Relaxed structures: LaFe2P2

The outermost plane of P on both faces of a (101) film of LaFe2P2 was replaced by N or Bi. The film has 10 atoms in its cell. They relaxed, at the in-plane lattice that an earlier step gave it.

A (101) film of LaFe2P2, about 7 Å thick (on the ordered crystal's own axes), relaxed in PBEsol (VASP) (doubtful):
10
Lattice="3.7854 0 0 -1.8927 5.6591 0 0 0 19.0764" pbc="T T F"
P 0 4.612 6.515
Fe 1.893 3.735 7.034
La 0 1.201 7.586
Fe 0 4.34 8.7
P 1.893 3.325 9.132
P 1.893 0.473 9.945
Fe 1.893 5.117 10.377
La 0 2.598 11.49
Fe 1.893 0.063 12.042
P 1.893 4.846 12.561

A (101) film of LaFe2P2, about 7 Å thick (on the ordered crystal's own axes), with N for the outermost P, spin-polarized, relaxed in PBEsol (VASP):
10
Lattice="3.7854 0 0 -1.8927 5.6591 0 0 0 19.0453" pbc="T T F"
N 0 3.845 6.986
Fe 1.893 3.694 7.23
La 0 1.314 7.556
Fe 0 4.176 8.779
P 1.893 3.256 9.402
P 1.893 0.542 9.643
Fe 1.893 5.282 10.267
La 0 2.484 11.489
Fe 1.893 0.105 11.816
N 1.893 5.613 12.06

A (101) film of LaFe2P2, about 7 Å thick (on the ordered crystal's own axes), with Bi for the outermost P, spin-polarized, relaxed in PBEsol (VASP):
10
Lattice="3.7854 0 0 -1.8927 5.6591 0 0 0 19.0453" pbc="T T F"
Bi 0 4.68 5.791
Fe 1.893 3.933 7.398
La 0 1.372 7.501
Fe 0 4.274 8.762
P 1.893 3.13 9.405
P 1.893 0.669 9.64
Fe 1.893 5.183 10.284
La 0 2.426 11.544
Fe 0 5.525 11.648
Bi 1.893 4.777 13.254
